Relaxed structures: WNb6

A uniaxial stress strained WNb6 along [100]. Positive strain is tensile. The atoms and the rest of the lattice relaxed, so that the only stress is the imposed one.

WNb6 (Fmmm), -2.4% uniaxial strain along [100], relaxed in PBEsol (VASP):
{"group": "Fmmm", "cell": {"a": 3.167, "b": 4.602, "c": 32.703}, "sites": [["Nb", "8i", 0, 0, 0.0688], ["Nb", "8i", 0, 0, 0.2138], ["Nb", "8i", 0, 0, 0.3585], ["W", "4b", 0, 0, 0.5]]}

WNb6 (Fmmm), -1.2% uniaxial strain along [100], relaxed in PBEsol (VASP):
{"group": "Fmmm", "cell": {"a": 3.206, "b": 4.575, "c": 32.592}, "sites": [["Nb", "8i", 0, 0, 0.0688], ["Nb", "8i", 0, 0, 0.2138], ["Nb", "8i", 0, 0, 0.3585], ["W", "4b", 0, 0, 0.5]]}

WNb6 (Fmmm), +1.2% uniaxial strain along [100], relaxed in PBEsol (VASP):
{"group": "Fmmm", "cell": {"a": 3.284, "b": 4.507, "c": 32.542}, "sites": [["Nb", "8i", 0, 0, 0.0688], ["Nb", "8i", 0, 0, 0.2137], ["Nb", "8i", 0, 0, 0.3587], ["W", "4b", 0, 0, 0.5]]}

WNb6 (Fmmm), +2.4% uniaxial strain along [100], relaxed in PBEsol (VASP):
{"group": "Fmmm", "cell": {"a": 3.323, "b": 4.482, "c": 32.49}, "sites": [["Nb", "8i", 0, 0, 0.0687], ["Nb", "8i", 0, 0, 0.2137], ["Nb", "8i", 0, 0, 0.3587], ["W", "4b", 0, 0, 0.5]]}

WNb6 (Fmmm), +2.4% uniaxial strain along [100], other dimensions held, relaxed in PBEsol (VASP):
{"group": "Fmmm", "cell": {"a": 3.323, "b": 4.541, "c": 32.55}, "sites": [["Nb", "8i", 0, 0, 0.0686], ["Nb", "8i", 0, 0, 0.2136], ["Nb", "8i", 0, 0, 0.3588], ["W", "4b", 0, 0, 0.5]]}
